Crystal record: Ca2MnV2O8 (C2/m)

This crystal was modelled from Ca2V3O8 (C2/m) by replacing 33.3% of the V by Mn in an ordered pattern.

Method
The geometry is from HSE06 (our DFT code, 420 eV cutoff) under symmetry constraints. Single-point runs followed with r2SCAN+rVV10 (our DFT code). Values from r2SCAN (our DFT code) and the machine-learned potential PET-OMat-S follow a separate relaxation.

Computing times, on virtual CPUs of a shared AMD EPYC server
Method | k-points | One run
HSE06 (our DFT code) | 7×7×7 | 97 s on 16 CPUs
HSE06 (VASP) | 3×3×3 | not given
r2SCAN (our DFT code) | 7×7×7 | 2 min on 2 CPUs
r2SCAN+rVV10 (our DFT code) | 7×7×7 | 78 s on 2 CPUs
rMS-RPBEl (VASP) | 7×7×7 | not given
PET-OMat-S | n/a | under 1 s on 1 CPU
PBEsol+DMFT (w2dynamics) | 8×6×6 | not given
One run is the wall time to compute the 13-atom cell from scratch, at fixed geometry with those k-points, plus any analysis of its bands, orbitals and charges, which differs between methods. Semilocal runs correct the energies, forces and stresses of HSE06 (VASP) for a coarse k-mesh, and a single run's time leaves them out. DMFT's k-points and times are for primitive cells, which can have fewer atoms, and one run covers its bands and all the iterations of its loop.

The formation energy's elemental references include antiferromagnetic fcc Mn. Bulk Ca2MnV2O8 was computed with parallel spins. At its relaxed geometry under PBEsol, the lower of two antiparallel starts ends within 15 meV per magnetic atom, so the true order is left open.

Structure
The crystal is monoclinic, C2/m (No. 12), with a = 11.098 Å, b = 6.031 Å, c = 4.868 Å, β = 110.7°. Its sites are O 4i (0.0979, 0, 0.400), 4i (0.3935, 0, 0.527), 8j (0.4003, 0.284, 0.108); Ca 4i (0.7240, 0, 0.169); Mn 2a (0, 0, 0); V 4h (0, 0.265, 1/2).

Properties
Property | Method and value
Band gap (eV) | HSE06 gives 2.05, r2SCAN gives 0.32, r2SCAN+rVV10 gives 0.12
Formation energy (eV/atom) | HSE06 gives −2.657, r2SCAN gives −2.803
Spin moment per atom (μB) | HSE06 gives 0.38, r2SCAN gives 0.38, r2SCAN+rVV10 gives 0.38
Volume per atom (Å³) | HSE06 gives 11.72, r2SCAN gives 11.69, PET-OMat-S gives 12.31
Bulk modulus (GPa) | PET-OMat-S gives 122
Shear modulus (GPa) | PET-OMat-S gives 50

Dynamical mean-field theory (PBEsol+DMFT in w2dynamics; U = 6.8 eV and J = 0.76 eV on Mn d; U = 5.8 eV and J = 0.64 eV on V d; a static U of 8 eV on O p) describes the paramagnet at 600 K. Such results depend on U and J, and a gap is typically 0.6 eV off. The paramagnet is an insulator, whose states are 81% Mn and V d just below the gap and 85% just above. It has a gap of about 0.6 eV and unscreened d moments of up to 2.9 μB.

Stability
At 0 K, PBEsol in our DFT code finds no imaginary vibration at the zone centre. Its HSE06 energy of mixing from Ca2V3O8 and Ca2Mn3O8 in the C2/m structure is −8 meV/atom.